Computed properties of Fe4Co2SiGe (Pmn21)

Fe4Co2SiGe was modelled from Fe2CoGe (F-43m) by making a 2 + 2 superlattice of Ge and Si (110) planes.

Method
r2SCAN: meta-GGA DFT (VASP), gave the structure
PBEsol: plane-wave DFT (VASP), relaxed for itself
PET-OMat-S: machine-learned potential, relaxed for itself
LDA: all-electron DFT (FLEUR), at the r2SCAN geometry

Computing times, on virtual CPUs of a shared Intel Xeon server
Method | k-points | One run
r2SCAN (VASP) | 8×6×4 | not given
PBEsol (VASP) | 8×6×4 | not given
LDA (FLEUR) | 8×6×4 | 75 min on 8 CPUs
PET-OMat-S | n/a | under 1 s on 1 CPU
One run is the wall time to compute the 16-atom cell from scratch, at fixed geometry with those k-points, plus any analysis of its bands, orbitals and charges, which differs between methods.

r2SCAN tends to overstate a metal's moments. Optical values are for the mean permittivity over polarisations, from direct transitions, broadened by 0.1 eV or more, and lack excitons, local fields and phonons. They have a k-mesh of their own (12×8×6), which can leave them a few per cent off. Free electrons have Gaussian fillings of 0.2 eV here, and an assumed damping of 0.1 eV. In tests on known metals, the reflectance of orange or red light was typically 5 points off, but up to 30 in coloured ones such as copper and gold. In tests on known crystals, the index and extinction at 193 nm were typically 0.1 off, and at times 0.6. The density of states is a broadened average over interpolated bands, and can be 20% or more from the value at the Fermi level itself. The spins were started parallel, and another order may lie lower.

Structure
Orthorhombic, Pmn21 (No. 31), with a = 3.981 Å, b = 7.966 Å, c = 5.627 Å
Fe 2a (0, 0.878, 0.002), 2a (0, 0.371, 0.997), 2a (0, 0.123, 0.250), 2a (0, 0.627, 0.250)
Co 2a (0, 0.878, 0.498), 2a (0, 0.371, 0.503)
Si 2a (0, 0.124, 3/4)
Ge 2a (0, 0.625, 3/4)

Stability
At 0 K, PET-OMat-S finds no imaginary vibration in a supercell of 64 atoms.

Properties
Property | r2SCAN | PBEsol | PET-OMat-S | LDA
Formation energy (eV/atom) | −0.221 | −0.314 | −0.267 | n/a
Spin moment per atom (μB) | 1.39 | 1.23 | n/a | 1.20
Volume per atom (Å³) | 11.15 | 10.88 | 11.37 | n/a
Reflectance at 589 nm (%) | 60.9 | 62.9 | n/a | n/a
Refractive index at 589 nm | 3.23 | 3.11 | n/a | n/a
Extinction coefficient at 193 nm | 1.85 | 1.92 | n/a | n/a
Bulk modulus (GPa) | n/a | n/a | 215 | n/a
Density of states within 0.4 eV of E_F (states/eV per atom) | 0.57 | 0.61 | n/a | 0.77

It has no band gap in r2SCAN, and the states at the Fermi level are mainly Fe d and Co d.